Relaxed structures: Ti2AlN

In Ti2AlN, one N atom in 8 was replaced by C or O. All runs used one cell of 32 atoms, in which the atoms and the lattice relaxed.

C substituting for N in Ti2AlN (P63/mmc), 1 in 8, relaxed in PBEsol (Quantum ESPRESSO):
{"group": "P-3m1", "cell": {"a": 5.947, "c": 13.533}, "sites": [["Al", "2d", "1/3", "2/3", 0.2509], ["Al", "6i", 0.167, 0.334, 0.7498], ["C", "1a", 0, 0, 0], ["N", "1b", 0, 0, 0.5], ["N", "3e", 0, 0.5, 0], ["N", "3f", 0, 0.5, 0.5], ["Ti", "2d", "1/3", "2/3", 0.5847], ["Ti", "2d", "1/3", "2/3", 0.9157], ["Ti", "6i", 0.1666, 0.3332, 0.4152], ["Ti", "6i", 0.1677, 0.3355, 0.085]]}

O substituting for N in Ti2AlN (P63/mmc), 1 in 8, relaxed in PBEsol (Quantum ESPRESSO):
{"group": "P-3m1", "cell": {"a": 5.919, "c": 13.552}, "sites": [["Al", "2d", "1/3", "2/3", 0.2501], ["Al", "6i", 0.1667, 0.3334, 0.75], ["N", "1b", 0, 0, 0.5], ["N", "3e", 0, 0.5, 0], ["N", "3f", 0, 0.5, 0.5], ["O", "1a", 0, 0, 0], ["Ti", "2d", "1/3", "2/3", 0.585], ["Ti", "2d", "1/3", "2/3", 0.9149], ["Ti", "6i", 0.1666, 0.3332, 0.4149], ["Ti", "6i", 0.1687, 0.3374, 0.0862]]}
